Crystal record: HfZrSnSe6 (P3m1)

This crystal was derived from HfZrSnS6 (P3m1; itself made from HfS2 by substitution) by replacing S by Se.

How was it computed?
The geometry is from PBE+D3(BJ) (VASP, 450 eV cutoff) under symmetry constraints. Single-point runs followed with the hybrid HSE06@PBE (GPAW).

Computing times, on virtual CPUs of a shared server
Method | k-points | One run
PBE+D3(BJ) (VASP) | 11×11×2 | not given
HSE06@PBE (GPAW) | 6×6×1 | 2.1 min on 4 CPUs
One run is the wall time to compute the 9-atom cell from scratch, at fixed geometry with those k-points, plus any analysis of its bands, orbitals and charges, which differs between methods.

The HSE06@PBE k-mesh misses a band edge, which was reached by a step of 0.13 eV along the PBE+D3(BJ) bands.

Where are the atoms?
The crystal is trigonal (P3m1). Its primitive cell in extended XYZ format, in Å:
9
Lattice="1.8805 3.2571 0 1.8805 -3.2571 0 0 0 -18.2059" pbc="T T T"
Se 1.881 1.086 -13.681
Se 1.881 -1.086 -16.597
Se 1.881 1.086 -7.669
Se 1.881 -1.086 -10.551
Se 1.881 1.086 -1.628
Se 1.881 -1.086 -4.49
Zr 0 0 -6.082
Sn 0 0 -0.01
Hf 0 0 -12.115

Hf has 6 Se at 2.68 Å; Zr has 6 Se at 2.69 Å; Sn has 6 Se at 2.71 Å.

What does the calculation predict?
Band gap (eV): PBE+D3(BJ) gives 0.20, HSE06@PBE gives 0.96
Formation energy (eV/atom): PBE+D3(BJ) gives −1.012
Volume per atom (Å³): PBE+D3(BJ) gives 24.78